Relaxed structures: FeTi2O5

Films of FeTi2O5 with (001) faces were cut to different thicknesses. Each has the bulk's composition, and bare surfaces. The in-plane lattice was held at the bulk's, and all atoms relaxed.

FeTi2O5 (Cmcm), spin-polarized, relaxed in HSE06:
{"group": "Cmcm", "cell": {"a": 3.72, "b": 9.77, "c": 10.1}, "sites": [["Fe", "4c", 0, 0.1921, 0.75], ["O", "4c", 0, 0.2049, 0.25], ["O", "8f", 0, 0.0451, 0.6114], ["O", "8f", 0, 0.3141, 0.5581], ["Ti", "8f", 0, 0.1335, 0.0668]]}

The (001) surface of FeTi2O5 (Cmcm), 5.0 Å film, spin-polarized, relaxed in HSE06:
8
Lattice="5.229 0.0408 0 -1.3513 3.4674 0 0 0 16.8109" pbc="T T F"
O 0.894 2.345 6.321
Ti 1.192 0.465 6.683
O 3.546 3.379 7.013
O 1.963 0.765 8.405
Fe 2.231 2.866 8.405
O 3.546 3.379 9.798
Ti 1.192 0.465 10.128
O 0.894 2.345 10.49

The (001) surface of FeTi2O5 (Cmcm), 5.0 Å film, spin-polarized, relaxed in PBEsol:
8
Lattice="5.1677 0.0002 0 -1.3626 3.4965 0 0 0 16.8109" pbc="T T F"
O 0.86 2.349 6.34
Ti 1.192 0.465 6.697
O 3.451 3.359 7.065
O 1.989 0.775 8.405
Fe 2.157 2.854 8.405
O 3.451 3.359 9.746
Ti 1.192 0.465 10.114
O 0.86 2.349 10.471

The (001) surface of FeTi2O5 (Cmcm), 5.0 Å film, spin-polarized, relaxed in r2SCAN:
8
Lattice="5.2047 0.0158 0 -1.3618 3.4944 0 0 0 16.8109" pbc="T T F"
O 0.884 2.357 6.337
Ti 1.195 0.466 6.686
O 3.496 3.375 7.041
O 1.973 0.769 8.405
Fe 2.189 2.866 8.405
O 3.496 3.375 9.77
Ti 1.195 0.466 10.125
O 0.884 2.357 10.474

The (001) surface of FeTi2O5 (Cmcm), 10.0 Å film, spin-polarized, relaxed in HSE06:
16
Lattice="5.229 0.0408 0 -1.3513 3.4674 0 0 0 21.8164" pbc="T T F"
O 1.028 2.398 6.369
Ti 1.313 0.512 6.745
O 3.641 3.416 6.962
Fe 2.237 2.869 8.17
O 2.002 0.78 8.456
O 3.481 3.354 9.771
Ti 1.226 0.478 10.339
O 1.011 2.391 10.334
O 2.867 1.117 11.483
Ti 2.652 3.03 11.478
O 0.396 0.154 12.045
O 1.876 2.728 13.361
Fe 1.64 0.639 13.646
O 0.237 0.092 14.854
Ti 2.565 2.997 15.072
O 2.85 1.111 15.448

The (001) surface of FeTi2O5 (Cmcm), 10.0 Å film, spin-polarized, relaxed in PBEsol:
16
Lattice="5.1677 0.0002 0 -1.3626 3.4965 0 0 0 21.8164" pbc="T T F"
O 1.126 2.453 6.408
Ti 1.45 0.565 6.799
O 3.676 3.446 7.055
Fe 2.249 2.89 8.143
O 2.13 0.83 8.521
O 3.405 3.341 9.75
O 0.967 2.391 10.315
Ti 1.228 0.479 10.355
O 2.838 1.106 11.502
Ti 2.577 3.018 11.462
O 0.4 0.156 12.066
O 1.675 2.667 13.295
Fe 1.556 0.606 13.674
O 0.129 0.05 14.761
Ti 2.355 2.932 15.017
O 2.679 1.044 15.408

The (001) surface of FeTi2O5 (Cmcm), 10.0 Å film, spin-polarized, relaxed in r2SCAN:
16
Lattice="5.2047 0.0158 0 -1.3618 3.4944 0 0 0 21.8164" pbc="T T F"
O 1.078 2.433 6.387
Ti 1.383 0.539 6.763
O 3.654 3.437 7.005
Fe 2.242 2.886 8.155
O 2.074 0.808 8.484
O 3.442 3.354 9.754
Ti 1.23 0.479 10.34
O 0.987 2.397 10.32
O 2.856 1.113 11.496
Ti 2.613 3.031 11.476
O 0.4 0.156 12.062
O 1.769 2.702 13.332
Fe 1.601 0.624 13.662
O 0.189 0.074 14.811
Ti 2.46 2.971 15.053
O 2.765 1.078 15.429

The (001) surface of FeTi2O5 (Cmcm), 15.0 Å film, spin-polarized, relaxed in HSE06:
24
Lattice="5.229 0.0408 0 -1.3513 3.4674 0 0 0 26.8218" pbc="T T F"
O 0.992 2.383 6.345
Ti 1.275 0.497 6.716
O 3.605 3.402 6.944
Fe 2.204 2.856 8.164
O 1.964 0.765 8.43
O 3.434 3.335 9.757
Ti 1.163 0.453 10.279
O 0.972 2.376 10.33
O 2.821 1.099 11.49
Ti 2.6 3.01 11.539
O 0.365 0.142 12.018
Fe 1.717 0.669 13.411
O 1.975 2.767 13.411
O 0.365 0.142 14.803
O 2.821 1.099 15.332
Ti 2.6 3.01 15.282
Ti 1.163 0.453 16.543
O 0.972 2.376 16.492
O 3.434 3.335 17.064
O 1.964 0.765 18.392
Fe 2.204 2.856 18.657
O 3.605 3.402 19.877
Ti 1.275 0.497 20.106
O 0.992 2.383 20.477

The (001) surface of FeTi2O5 (Cmcm), 15.0 Å film, spin-polarized, relaxed in PBEsol:
24
Lattice="5.1677 0.0002 0 -1.3626 3.4965 0 0 0 26.8218" pbc="T T F"
O 1.056 2.425 6.407
Ti 1.376 0.536 6.794
O 3.605 3.419 7.06
Fe 2.172 2.86 8.149
O 2.051 0.799 8.523
O 3.303 3.301 9.757
Ti 1.106 0.431 10.308
O 0.875 2.355 10.346
O 2.731 1.064 11.533
Ti 2.461 2.973 11.548
O 0.324 0.126 12.058
Fe 1.641 0.64 13.411
O 1.832 2.728 13.411
O 0.324 0.126 14.764
O 2.731 1.064 15.288
Ti 2.461 2.973 15.274
Ti 1.106 0.431 16.514
O 0.875 2.355 16.476
O 3.303 3.301 17.065
O 2.051 0.799 18.299
Fe 2.172 2.86 18.672
O 3.605 3.419 19.762
Ti 1.376 0.536 20.028
O 1.056 2.425 20.414

The (001) surface of FeTi2O5 (Cmcm), 15.0 Å film, spin-polarized, relaxed in r2SCAN:
24
Lattice="5.2047 0.0158 0 -1.3618 3.4944 0 0 0 26.8218" pbc="T T F"
O 1.025 2.412 6.37
Ti 1.328 0.518 6.742
O 3.601 3.416 6.993
Fe 2.188 2.865 8.148
O 2.016 0.786 8.467
O 3.369 3.326 9.745
Ti 1.138 0.444 10.284
O 0.921 2.372 10.328
O 2.779 1.083 11.51
Ti 2.528 2.998 11.542
O 0.348 0.136 12.039
Fe 1.682 0.655 13.411
O 1.89 2.749 13.411
O 0.348 0.136 14.782
O 2.779 1.083 15.312
Ti 2.528 2.998 15.28
Ti 1.138 0.444 16.538
O 0.921 2.372 16.494
O 3.369 3.326 17.077
O 2.016 0.786 18.355
Fe 2.188 2.865 18.673
O 3.601 3.416 19.829
Ti 1.328 0.518 20.08
O 1.025 2.412 20.452

The (001) surface of FeTi2O5 (Cmcm), 20.0 Å film, spin-polarized, relaxed in HSE06:
32
Lattice="5.229 0.0408 0 -1.3513 3.4674 0 0 0 31.8273" pbc="T T F"
O 1.034 2.4 6.324
Ti 1.318 0.514 6.696
O 3.647 3.418 6.924
Fe 2.246 2.872 8.142
O 2.007 0.782 8.409
O 3.479 3.353 9.735
Ti 1.208 0.471 10.263
O 1.016 2.393 10.306
O 2.864 1.116 11.468
Ti 2.645 3.028 11.508
O 0.409 0.159 11.997
Fe 1.756 0.684 13.409
O 2.013 2.782 13.382
O 0.411 0.16 14.79
Ti 2.663 3.035 15.229
O 2.862 1.115 15.329
O 1.016 2.393 16.499
Ti 1.215 0.474 16.598
O 3.466 3.348 17.038
O 1.865 0.727 18.445
Fe 2.122 2.824 18.419
O 3.469 3.349 19.83
Ti 1.233 0.48 20.319
O 1.014 2.392 20.36
O 2.862 1.115 21.522
Ti 2.669 3.037 21.565
O 0.399 0.155 22.092
O 1.87 2.726 23.419
Fe 1.632 0.636 23.686
O 0.23 0.09 24.904
Ti 2.56 2.995 25.131
O 2.843 1.108 25.503

The (001) surface of FeTi2O5 (Cmcm), 20.0 Å film, spin-polarized, relaxed in PBEsol:
32
Lattice="5.1677 0.0002 0 -1.3626 3.4965 0 0 0 31.8273" pbc="T T F"
O 1.129 2.454 6.407
Ti 1.45 0.565 6.794
O 3.68 3.448 7.059
Fe 2.248 2.89 8.148
O 2.128 0.829 8.523
O 3.387 3.334 9.757
Ti 1.193 0.465 10.312
O 0.958 2.387 10.343
O 2.816 1.098 11.535
Ti 2.55 3.008 11.534
O 0.409 0.159 12.06
Fe 1.724 0.672 13.427
O 1.906 2.756 13.404
O 0.421 0.164 14.772
Ti 2.58 3.019 15.231
O 2.821 1.099 15.318
O 0.984 2.397 16.509
Ti 1.225 0.478 16.596
O 3.384 3.333 17.055
O 1.899 0.74 18.423
Fe 2.081 2.825 18.4
O 3.396 3.337 19.768
Ti 1.255 0.489 20.294
O 0.989 2.399 20.292
O 2.847 1.109 21.484
Ti 2.613 3.032 21.515
O 0.419 0.163 22.071
O 1.677 2.667 23.305
Fe 1.557 0.607 23.68
O 0.125 0.049 24.768
Ti 2.355 2.931 25.033
O 2.676 1.043 25.421

The (001) surface of FeTi2O5 (Cmcm), 20.0 Å film, spin-polarized, relaxed in r2SCAN:
32
Lattice="5.2047 0.0158 0 -1.3618 3.4944 0 0 0 31.8273" pbc="T T F"
O 1.091 2.438 6.354
Ti 1.395 0.544 6.727
O 3.668 3.442 6.977
Fe 2.254 2.891 8.131
O 2.084 0.812 8.451
O 3.437 3.352 9.729
Ti 1.208 0.471 10.273
O 0.99 2.398 10.309
O 2.845 1.109 11.495
Ti 2.598 3.025 11.517
O 0.416 0.162 12.024
Fe 1.742 0.679 13.414
O 1.955 2.774 13.387
O 0.419 0.163 14.774
Ti 2.618 3.033 15.225
O 2.843 1.108 15.318
O 1 2.402 16.51
Ti 1.225 0.477 16.602
O 3.424 3.347 17.053
O 1.888 0.736 18.44
Fe 2.101 2.831 18.413
O 3.427 3.348 19.803
Ti 1.245 0.485 20.311
O 0.998 2.402 20.332
O 2.853 1.112 21.519
Ti 2.635 3.04 21.554
O 0.406 0.158 22.099
O 1.759 2.698 23.376
Fe 1.589 0.619 23.696
O 0.175 0.068 24.85
Ti 2.448 2.967 25.1
O 2.752 1.072 25.473
